Relaxed structures: AuMg

In AuMg, every Mg atom was replaced by Li, Ti or Mn. Each began in the structure of AuMg, and the atoms and the lattice relaxed within its symmetry.

AuLi (Pm-3m), held on the lattice of AuMg, relaxed in PBE (VASP):
{"group": "Pm-3m", "cell": {"a": 3.303}, "sites": [["Au", "1b", 0.5, 0.5, 0.5], ["Li", "1a", 0, 0, 0]]}
